Crystal record: LiScO2 (Pnma)

LiScO2 was derived from LiGaO2 (Pna21) by replacing Ga by Sc.

Method
The geometry is from PBEsol (VASP, 520 eV cutoff) under symmetry constraints. Single-point runs followed with the hybrid r2SCAN0 (VASP). Values from the machine-learned potential SevenNet-0 follow a separate relaxation.

Computing times, on virtual CPUs of a shared server
Method | k-points | One run
PBEsol (VASP) | 5×4×5 | 5.7 min on 1 CPU
r2SCAN (VASP) | 5×4×5 | 3.1 min on 6 CPUs
r2SCAN0 (VASP) | 3×2×3 | 8.4 min on 6 CPUs
SevenNet-0 | n/a | under 1 s on 1 CPU
One run is the wall time to compute the 16-atom cell from scratch, at fixed geometry with those k-points, plus any analysis of its bands, orbitals and charges, which differs between methods.

The cell's proportions changed by 37% as it relaxed. The r2SCAN0 k-mesh misses a band edge, which was reached by a step of 0.24 eV along the PBEsol bands.

Structure
The crystal is orthorhombic (Pnma). Its primitive cell in fractional coordinates:
a, b, c = 6.172, 7.146, 4.183 Å; α, β, γ = 90°, 90°, 90°
Li 0.5748 0.8912 0.9433
Li 0.9252 0.3912 0.4433
Li 0.0748 0.6088 0.9433
Li 0.4252 0.1088 0.4433
O 0.0845 0.1074 0.4433
O 0.5845 0.3926 0.4433
O 0.9155 0.8926 0.9433
O 0.4155 0.6074 0.9433
O 0.4213 0.1337 0.9433
O 0.5787 0.8663 0.4433
O 0.0787 0.6337 0.4433
O 0.9213 0.3663 0.9433
Sc 0.5964 0.3662 0.9433
Sc 0.4036 0.6338 0.4433
Sc 0.9036 0.8662 0.4433
Sc 0.0964 0.1338 0.9433

Properties
Property | PBEsol | r2SCAN0 | SevenNet-0
Band gap (eV) | 4.24 | 7.11 | n/a
Formation energy (eV/atom) | −3.025 | n/a | −2.975
Volume per atom (Å³) | 11.53 | n/a | 12.02
Mean static permittivity | 11.3 | n/a | n/a

In PBEsol the gap is nearly direct; the valence edge is mainly O p; the conduction edge is mainly Sc d.

Experiment
A sample of this composition has been made, with a cell that fits I41/amd (Zhao et al., 2015).

Stability
At 0 K, PBEsol finds no imaginary vibration at the zone centre.